Computed properties of Mn3Fe3PdNi (Cmme)

Mn3Fe3PdNi was modelled from Mn3Fe3PdNi (C2/m; itself made from Fe3Pd by substitution) by rearranging the Ni and Pd atoms into a pattern of space group Cmme.

Method
PBEsol: plane-wave DFT (Quantum ESPRESSO), gave the structure
MACE-MPA-0: machine-learned potential, relaxed for itself

Computing times, on virtual CPUs of a shared Intel Xeon server
Method | k-points | One run
PBEsol (Quantum ESPRESSO) | 6×6×6 | 15 min on 16 CPUs
MACE-MPA-0 | n/a | under 1 s on 1 CPU
One run is the wall time to compute the 16-atom cell from scratch, at fixed geometry with those k-points, plus any analysis of its bands, orbitals and charges, which differs between methods.

The formation energy's elemental references include antiferromagnetic fcc Mn. The spins were started parallel, and another order may lie lower. The k-mesh alone can make changes of about 3% in the density of states, so its trend here is hardly resolved.

Structure
The crystal is orthorhombic (Cmme). Its primitive cell in extended XYZ format, in Å:
16
Lattice="4.0273 -4.0023 -0.0026 4.0273 4.0023 -0.0026 0.0038 0 5.8889" pbc="T T T"
Mn 4.028 -2.001 1.405
Mn 4.03 2.001 4.479
Mn 6.042 0 1.403
Mn 2.017 0 4.481
Mn 4.028 2.001 1.405
Mn 4.03 -2.001 4.479
Fe 2.014 -2.001 -0.001
Fe 2.016 2.001 2.943
Fe 2.014 2.001 -0.001
Fe 2.016 -2.001 2.943
Fe 2.015 0 1.411
Fe 6.044 0 4.473
Ni 0 0 0
Ni 4.027 0 -0.003
Pd 4.029 0 2.942
Pd 0.002 0 2.944

Properties
Formation energy (eV/atom): PBEsol gives 0.140, MACE-MPA-0 gives 0.071
Spin moment per atom (μB): PBEsol gives 2.03
Volume per atom (Å³): PBEsol gives 11.87, MACE-MPA-0 gives 12.76
Bulk modulus (GPa): MACE-MPA-0 gives 138

It has no band gap in PBEsol, and the states at the Fermi level are mainly Fe d and Mn d. MS-PBEl in the program VASP has no result, as it failed a test of convergence.

Stability
At 0 K, MACE-MPA-0 finds no imaginary vibration at the zone centre. In PBEsol another ordering, of space group Cmcm, lies 7 meV/atom lower.